Crystal record: Sc8Zr2ZnIn (I4/mmm)

Sc8Zr2ZnIn was modelled from Sc4ZrZn (P4/mmm) by replacing 50% of the Zn by Hg in an ordered pattern, then replacing Hg by In.

Structure relaxed by r2SCAN in our DFT code. Relaxed separately: the hybrid HSE06 (our DFT code), PBEsol (our DFT code) and the machine-learned potential MACE-MPA-0.

Computing times, on virtual CPUs of a shared AMD EPYC server
Method | k-points | One run
r2SCAN (our DFT code) | 7×7×7 | 2 min on 1 CPU
PBEsol (our DFT code) | 7×7×7 | 56 s on 1 CPU
MS-PBEl (VASP) | 7×7×7 | not given
r2SCAN+SOC (our DFT code) | 7×7×7 | 67 s on 4 CPUs
HSE06 (our DFT code) | 7×7×7 | 84 s on 16 CPUs
HSEsol (our DFT code) | 7×7×7 | 92 s on 16 CPUs
MACE-MPA-0 | n/a | under 1 s on 1 CPU
One run is the wall time to compute the 12-atom cell from scratch, at fixed geometry with those k-points, plus any analysis of its bands, orbitals and charges, which differs between methods.

HSE06 tends to make a metal's bands too wide and its moments too large, so a GGA is often nearer to measurement. The density of states is a broadened average over interpolated bands, and can be 20% or more from the value at the Fermi level itself.

Property | r2SCAN | HSE06 | PBEsol | MACE-MPA-0
Formation energy (eV/atom) | −0.136 | −0.119 | −0.127 | −0.112
Volume per atom (Å³) | 23.18 | 23.41 | 22.15 | 23.37
Bulk modulus (GPa) | n/a | n/a | 68 | 54
Density of states within 0.4 eV of E_F (states/eV per atom) | 1.24 | 1.00 | 1.30 | n/a
Shear modulus (GPa) | n/a | n/a | 38 | 33
Debye temperature from elasticity (K) | n/a | n/a | 340 | 321
Highest phonon at Γ (cm⁻¹) | 232 | 230 | 232 | 198

It has no band gap in r2SCAN, and the states at the Fermi level are mainly Sc d. It has none in HSE06 or HSEsol either.

At 0 K, r2SCAN finds no imaginary vibration at the zone centre.

The crystal is tetragonal, I4/mmm (No. 139), with a = 4.584 Å, c = 26.478 Å. Its sites are Sc 8g (0, 1/2, 0.0733), 4e (0, 0, 0.3342), 4e (0, 0, 0.1655); In 2b (0, 0, 1/2); Zn 2a (0, 0, 0); Zr 4d (0, 1/2, 1/4).